Relaxed structures: MgHg3Se2Te2

In MgHg3Se2Te2, one Hg atom in 12 (next to 2 Se and 2 Te) was replaced by Al, Cu or Ga. All runs used one cell of 32 atoms, in which the atoms and the lattice relaxed.

Al substituting for Hg (next to 2 Se and 2 Te) in MgHg3Se2Te2 (Pmm2), 1 in 12, relaxed in r2SCAN:
{"group": "Fmm2", "cell": {"a": 9.066, "b": 17.925, "c": 24.915}, "sites": [["Al", "4a", 0, 0, 0.2603], ["Hg", "4a", 0, 0, 0.7534], ["Hg", "8c", 0, 0.2448, 0.262], ["Hg", "16e", 0.2443, 0.1242, 0.3776], ["Hg", "16e", 0.2471, 0.1235, 0.6237], ["Mg", "4a", 0, 0, 0.4908], ["Mg", "4a", 0, 0, 0.9882], ["Mg", "8c", 0, 0.2474, 0.9895], ["Se", "8b", 0.25, 0.25, 0.3189], ["Se", "8c", 0, 0.1231, 0.9341], ["Se", "8c", 0, 0.1253, 0.4389], ["Se", "8d", 0.2283, 0, 0.3123], ["Te", "8b", 0.25, 0.25, 0.0553], ["Te", "8c", 0, 0.1167, 0.1943], ["Te", "8c", 0, 0.1304, 0.6918], ["Te", "8d", 0.2478, 0, 0.054]]}

Al substituting for Hg (next to 2 Se and 2 Te) in MgHg3Se2Te2 (Pmm2), 1 in 12, relaxed in PBEsol:
{"group": "Fmm2", "cell": {"a": 8.983, "b": 17.803, "c": 24.754}, "sites": [["Al", "4a", 0, 0, 0.7395], ["Hg", "4a", 0, 0, 0.2462], ["Hg", "8c", 0, 0.2457, 0.7385], ["Hg", "16e", 0.2445, 0.1242, 0.6229], ["Hg", "16e", 0.2481, 0.1236, 0.3759], ["Mg", "4a", 0, 0, 0.0118], ["Mg", "4a", 0, 0, 0.5091], ["Mg", "8c", 0, 0.2474, 0.0104], ["Se", "8b", 0.25, 0.25, 0.1815], ["Se", "8c", 0, 0.1233, 0.0666], ["Se", "8c", 0, 0.1253, 0.5618], ["Se", "8d", 0.2322, 0, 0.6875], ["Te", "8b", 0.25, 0.25, 0.4438], ["Te", "8c", 0, 0.1174, 0.8058], ["Te", "8c", 0, 0.1299, 0.3083], ["Te", "8d", 0.2476, 0, 0.9451]]}

Cu substituting for Hg (next to 2 Se and 2 Te) in MgHg3Se2Te2 (Pmm2), 1 in 12, relaxed in r2SCAN:
{"group": "Fmm2", "cell": {"a": 8.852, "b": 17.817, "c": 25.142}, "sites": [["Cu", "4a", 0, 0, 0.2611], ["Hg", "4a", 0, 0, 0.7598], ["Hg", "8c", 0, 0.2463, 0.257], ["Hg", "16e", 0.2403, 0.1248, 0.1249], ["Hg", "16e", 0.2485, 0.1213, 0.3743], ["Mg", "4a", 0, 0, 0.4896], ["Mg", "4a", 0, 0, 0.9887], ["Mg", "8c", 0, 0.2498, 0.9889], ["Se", "8b", 0.25, 0.25, 0.3184], ["Se", "8c", 0, 0.1244, 0.9359], ["Se", "8c", 0, 0.1248, 0.4374], ["Se", "8d", 0.2318, 0, 0.3124], ["Te", "8b", 0.25, 0.25, 0.0567], ["Te", "8c", 0, 0.1133, 0.1976], ["Te", "8c", 0, 0.126, 0.6915], ["Te", "8d", 0.249, 0, 0.0561]]}

Cu substituting for Hg (next to 2 Se and 2 Te) in MgHg3Se2Te2 (Pmm2), 1 in 12, relaxed in PBEsol:
{"group": "Fmm2", "cell": {"a": 8.777, "b": 17.713, "c": 24.937}, "sites": [["Cu", "4a", 0, 0, 0.739], ["Hg", "4a", 0, 0, 0.2401], ["Hg", "8c", 0, 0.2464, 0.7432], ["Hg", "16e", 0.2408, 0.1246, 0.8746], ["Hg", "16e", 0.2484, 0.1214, 0.6261], ["Mg", "4a", 0, 0, 0.0115], ["Mg", "4a", 0, 0, 0.5106], ["Mg", "8c", 0, 0.2496, 0.0109], ["Se", "8b", 0.25, 0.25, 0.1821], ["Se", "8c", 0, 0.1245, 0.065], ["Se", "8c", 0, 0.125, 0.5634], ["Se", "8d", 0.2316, 0, 0.688], ["Te", "8b", 0.25, 0.25, 0.4421], ["Te", "8c", 0, 0.113, 0.8021], ["Te", "8c", 0, 0.1259, 0.3083], ["Te", "8d", 0.249, 0, 0.943]]}

Ga substituting for Hg (next to 2 Se and 2 Te) in MgHg3Se2Te2 (Pmm2), 1 in 12, relaxed in r2SCAN:
{"group": "Fmm2", "cell": {"a": 9.064, "b": 17.903, "c": 24.941}, "sites": [["Ga", "4a", 0, 0, 0.7402], ["Hg", "4a", 0, 0, 0.2428], ["Hg", "8c", 0, 0.2462, 0.7391], ["Hg", "16e", 0.2452, 0.1244, 0.6226], ["Hg", "16e", 0.2472, 0.1236, 0.3763], ["Mg", "4a", 0, 0, 0.0117], ["Mg", "4a", 0, 0, 0.5095], ["Mg", "8c", 0, 0.2479, 0.0104], ["Se", "8b", 0.25, 0.25, 0.1816], ["Se", "8c", 0, 0.1236, 0.0655], ["Se", "8c", 0, 0.1253, 0.5616], ["Se", "8d", 0.2317, 0, 0.6869], ["Te", "8b", 0.25, 0.25, 0.4447], ["Te", "8c", 0, 0.1174, 0.8061], ["Te", "8c", 0, 0.1284, 0.3082], ["Te", "8d", 0.2481, 0, 0.9461]]}

Ga substituting for Hg (next to 2 Se and 2 Te) in MgHg3Se2Te2 (Pmm2), 1 in 12, relaxed in PBEsol:
{"group": "Fmm2", "cell": {"a": 8.982, "b": 17.784, "c": 24.775}, "sites": [["Ga", "4a", 0, 0, 0.74], ["Hg", "4a", 0, 0, 0.2433], ["Hg", "8c", 0, 0.2466, 0.7393], ["Hg", "16e", 0.2455, 0.1243, 0.623], ["Hg", "16e", 0.2482, 0.1237, 0.3759], ["Mg", "4a", 0, 0, 0.0117], ["Mg", "4a", 0, 0, 0.5094], ["Mg", "8c", 0, 0.2479, 0.0103], ["Se", "8b", 0.25, 0.25, 0.1818], ["Se", "8c", 0, 0.1237, 0.0661], ["Se", "8c", 0, 0.1253, 0.5623], ["Se", "8d", 0.2355, 0, 0.6867], ["Te", "8b", 0.25, 0.25, 0.4438], ["Te", "8c", 0, 0.1181, 0.8062], ["Te", "8c", 0, 0.1283, 0.3083], ["Te", "8d", 0.248, 0, 0.9452]]}
